Hexagonal ThBi from first principles

ThBi was modelled from ThBi (Pm-3m) by relaxing it anew from the NiAs type structure.

PBEsol: plane-wave DFT, gave the structure
HSE06: hybrid DFT, relaxed for itself
r2SCAN+SOC: meta-GGA DFT, relaxed for itself
PET-MAD-S 1.6: machine-learned potential, relaxed for itself

Computing times, on virtual CPUs of a shared Intel Xeon server
Method | k-points | One run
PBEsol | 7×7×4 | 17 s on 1 CPU
r2SCAN+SOC | 7×7×4 | 2 min on 1 CPU
HSE06 | 7×7×4 | 2 min on 8 CPUs
PET-MAD-S 1.6 | n/a | under 1 s on 1 CPU
One run is the wall time to compute the 4-atom cell from scratch, at fixed geometry with those k-points, plus any analysis of its bands, orbitals and charges, which differs between methods.

data_ThBi
_symmetry_space_group_name_H-M 'P63/mmc'
_symmetry_Int_Tables_number 194
_cell_length_a 4.461
_cell_length_b 4.461
_cell_length_c 7.866
_cell_angle_alpha 90
_cell_angle_beta 90
_cell_angle_gamma 120
loop_
_atom_site_label
_atom_site_fract_x
_atom_site_fract_y
_atom_site_fract_z
Th1 0 0 0
Bi1 0.3333 0.6667 0.25

Property | PBEsol | HSE06 | r2SCAN+SOC | PET-MAD-S 1.6
Formation energy (eV/atom) | −0.499 | −0.720 | −0.668 | −0.710
Volume per atom (Å³) | 33.90 | 34.66 | 35.17 | 35.40
Bulk modulus (GPa) | 72 | 72 | 68 | 52
Shear modulus (GPa) | 26 | 30 | 28 | 26
Debye temperature from elasticity (K) | 160 | 171 | 166 | 161
Highest TO phonon at Γ (cm⁻¹) | 127 | 124 | 118 | 123

It has no band gap in PBEsol. It has none in HSE06 either.

A sample of this composition has been made, with a cell that fits Pm-3m (quoted by Kanchana et al., 2014).

At 0 K, PBEsol finds no imaginary vibration at the zone centre. In PBEsol another structure, of space group Pm-3m, lies 95 meV/atom lower.